Relaxed structures: MgAl2Se2S2

In MgAl2Se2S2, every Al atom was replaced by Sc, Ga or In. Each began in the structure of MgAl2Se2S2, and the atoms and the lattice relaxed within its symmetry.

MgAl2Se2S2 (C2), relaxed in r2SCAN (VASP):
{"group": "C2", "cell": {"a": 12.734, "b": 5.283, "c": 5.338, "beta": 113.77}, "sites": [["Al", "4c", 0.2495, 0.0005, 0.758], ["Mg", "2a", 0, 0.9824, 0], ["S", "4c", 0.1366, 0.7398, 0.8809], ["Se", "4c", 0.125, 0.2684, 0.3951]]}

MgSc2Se2S2 (C2), relaxed in PBEsol (VASP):
{"group": "C2", "cell": {"a": 12.796, "b": 5.669, "c": 5.76, "beta": 116.14}, "sites": [["Mg", "2a", 0, 0.9862, 0], ["S", "4c", 0.1277, 0.7453, 0.8799], ["Sc", "4c", 0.2489, 0.9983, 0.7572], ["Se", "4c", 0.1176, 0.2634, 0.3822]]}

MgSc2Se2S2 (C2), relaxed in HSE06 (VASP):
{"group": "C2", "cell": {"a": 12.928, "b": 5.781, "c": 5.837, "beta": 115.89}, "sites": [["Mg", "2a", 0, 0.9867, 0], ["S", "4c", 0.1308, 0.754, 0.8909], ["Sc", "4c", 0.2493, 0.9995, 0.7577], ["Se", "4c", 0.1206, 0.2532, 0.3768]]}

MgSc2Se2S2 (C2), relaxed in LDA (SIESTA):
{"group": "C2", "cell": {"a": 12.586, "b": 5.534, "c": 5.668, "beta": 116.37}, "sites": [["Mg", "2a", 0, 0.9836, 0], ["S", "4c", 0.1239, 0.7341, 0.8637], ["Sc", "4c", 0.2482, 0.0002, 0.7579], ["Se", "4c", 0.1151, 0.2739, 0.3849]]}

MgGa2Se2S2 (C2), relaxed in r2SCAN (VASP):
{"group": "C2", "cell": {"a": 12.699, "b": 5.303, "c": 5.363, "beta": 113.91}, "sites": [["Ga", "4c", 0.2494, 0.0003, 0.7562], ["Mg", "2a", 0, 0.9829, 0], ["S", "4c", 0.1337, 0.7366, 0.8755], ["Se", "4c", 0.1222, 0.2717, 0.3957]]}

MgGa2Se2S2 (C2), relaxed in PBEsol (VASP):
{"group": "C2", "cell": {"a": 12.558, "b": 5.273, "c": 5.336, "beta": 113.97}, "sites": [["Ga", "4c", 0.2493, 0.0001, 0.7559], ["Mg", "2a", 0, 0.9833, 0], ["S", "4c", 0.132, 0.7309, 0.869], ["Se", "4c", 0.1198, 0.2773, 0.3992]]}

MgGa2Se2S2 (C2), relaxed in HSE06 (VASP):
{"group": "C2", "cell": {"a": 12.74, "b": 5.317, "c": 5.363, "beta": 113.71}, "sites": [["Ga", "4c", 0.2495, 0.0003, 0.7563], ["Mg", "2a", 0, 0.9834, 0], ["S", "4c", 0.1345, 0.7378, 0.8777], ["Se", "4c", 0.123, 0.2703, 0.396]]}

MgGa2Se2S2 (C2), relaxed in LDA (SIESTA):
{"group": "C2", "cell": {"a": 12.368, "b": 5.249, "c": 5.314, "beta": 114.76}, "sites": [["Ga", "4c", 0.2492, 0.0009, 0.7577], ["Mg", "2a", 0, 0.9815, 0], ["S", "4c", 0.1284, 0.7252, 0.8569], ["Se", "4c", 0.1174, 0.2831, 0.399]]}

MgIn2Se2S2 (C2), relaxed in r2SCAN (VASP):
{"group": "C2", "cell": {"a": 12.927, "b": 5.661, "c": 5.721, "beta": 115.34}, "sites": [["In", "4c", 0.2491, 0.999, 0.7538], ["Mg", "2a", 0, 0.9855, 0], ["S", "4c", 0.1227, 0.7412, 0.8701], ["Se", "4c", 0.1117, 0.2671, 0.381]]}

MgIn2Se2S2 (C2), relaxed in PBEsol (VASP):
{"group": "C2", "cell": {"a": 12.753, "b": 5.609, "c": 5.677, "beta": 115.43}, "sites": [["In", "4c", 0.249, 0.9988, 0.7533], ["Mg", "2a", 0, 0.986, 0], ["S", "4c", 0.1203, 0.7341, 0.8615], ["Se", "4c", 0.1086, 0.2742, 0.3851]]}

MgIn2Se2S2 (C2), relaxed in HSE06 (VASP):
{"group": "C2", "cell": {"a": 12.957, "b": 5.671, "c": 5.722, "beta": 115.12}, "sites": [["In", "4c", 0.2492, 0.9992, 0.7537], ["Mg", "2a", 0, 0.9857, 0], ["S", "4c", 0.1244, 0.7429, 0.8738], ["Se", "4c", 0.1129, 0.2651, 0.3812]]}

MgIn2Se2S2 (C2), relaxed in LDA (SIESTA):
{"group": "C2", "cell": {"a": 12.519, "b": 5.572, "c": 5.625, "beta": 116.3}, "sites": [["In", "4c", 0.249, 0.9997, 0.7559], ["Mg", "2a", 0, 0.9843, 0], ["S", "4c", 0.1148, 0.7264, 0.8446], ["Se", "4c", 0.1055, 0.2818, 0.3857]]}

MgGa2Se2S2 (C2), held on the lattice of MgAl2Se2S2, relaxed in r2SCAN (VASP):
{"group": "C2", "cell": {"a": 12.734, "b": 5.283, "c": 5.338, "beta": 113.77}, "sites": [["Ga", "4c", 0.2495, 0.0003, 0.7562], ["Mg", "2a", 0, 0.9825, 0], ["S", "4c", 0.1337, 0.7365, 0.8751], ["Se", "4c", 0.1223, 0.2719, 0.3959]]}

MgGa2Se2S2 (C2), held on the lattice of MgAl2Se2S2, relaxed in PBEsol (VASP):
{"group": "C2", "cell": {"a": 12.641, "b": 5.25, "c": 5.319, "beta": 113.82}, "sites": [["Ga", "4c", 0.2493, 0.0002, 0.7558], ["Mg", "2a", 0, 0.9824, 0], ["S", "4c", 0.1324, 0.7312, 0.8694], ["Se", "4c", 0.1203, 0.2773, 0.3991]]}

MgGa2Se2S2 (C2), held on the lattice of MgAl2Se2S2, relaxed in HSE06 (VASP):
{"group": "C2", "cell": {"a": 12.767, "b": 5.281, "c": 5.332, "beta": 113.57}, "sites": [["Ga", "4c", 0.2495, 0.0003, 0.7562], ["Mg", "2a", 0, 0.9828, 0], ["S", "4c", 0.1343, 0.7371, 0.8766], ["Se", "4c", 0.1228, 0.2712, 0.3963]]}

MgGa2Se2S2 (C2), held on the lattice of MgAl2Se2S2, relaxed in LDA (SIESTA):
{"group": "C2", "cell": {"a": 12.476, "b": 5.215, "c": 5.291, "beta": 114.44}, "sites": [["Ga", "4c", 0.2492, 0.001, 0.7575], ["Mg", "2a", 0, 0.9809, 0], ["S", "4c", 0.129, 0.7255, 0.858], ["Se", "4c", 0.118, 0.2831, 0.3992]]}
